Relaxed structures: Y2ScInN4

In Y2ScInN4, every Y atom was replaced by Al or Ga. Each began in the structure of Y2ScInN4, and the atoms and the lattice relaxed within its symmetry.

Ga2ScInN4 (R-3m), relaxed in PBEsol (VASP):
{"group": "R-3m", "cell": {"a": 3.123, "c": 30.242}, "sites": [["Ga", "6c", 0, 0, 0.2523], ["In", "3b", 0, 0, 0.5], ["N", "6c", 0, 0, 0.1198], ["N", "6c", 0, 0, 0.3755], ["Sc", "3a", 0, 0, 0]]}
